Relaxed structures: ZrMn2

In ZrMn2, a fraction x of the Zr atoms was replaced by Hf. Every composition used one cell of 12 atoms with 4 of these sites, and the atoms and the lattice relaxed.

Hf3ZrMn8 (P3m1), relaxed in PBEsol:
{"group": "P3m1", "cell": {"a": 4.836, "c": 8.03}, "sites": [["Hf", "1a", 0, 0, 0.5625], ["Hf", "1c", "2/3", "1/3", 0.0633], ["Hf", "1c", "2/3", "1/3", 0.4366], ["Mn", "1b", "1/3", "2/3", 0.0004], ["Mn", "1b", "1/3", "2/3", 0.5006], ["Mn", "3d", 0.1627, 0.3255, 0.2509], ["Mn", "3d", 0.5042, 0.0084, 0.749], ["Zr", "1a", 0, 0, 0.9369]]}

HfMn2 (P63/mmc), relaxed in PBEsol:
{"group": "P6_3/mmc", "cell": {"a": 4.83, "c": 8.015}, "sites": [["Hf", "4f", "1/3", "2/3", 0.0632], ["Mn", "2a", 0, 0, 0], ["Mn", "6h", 0.171, 0.342, 0.75]]}
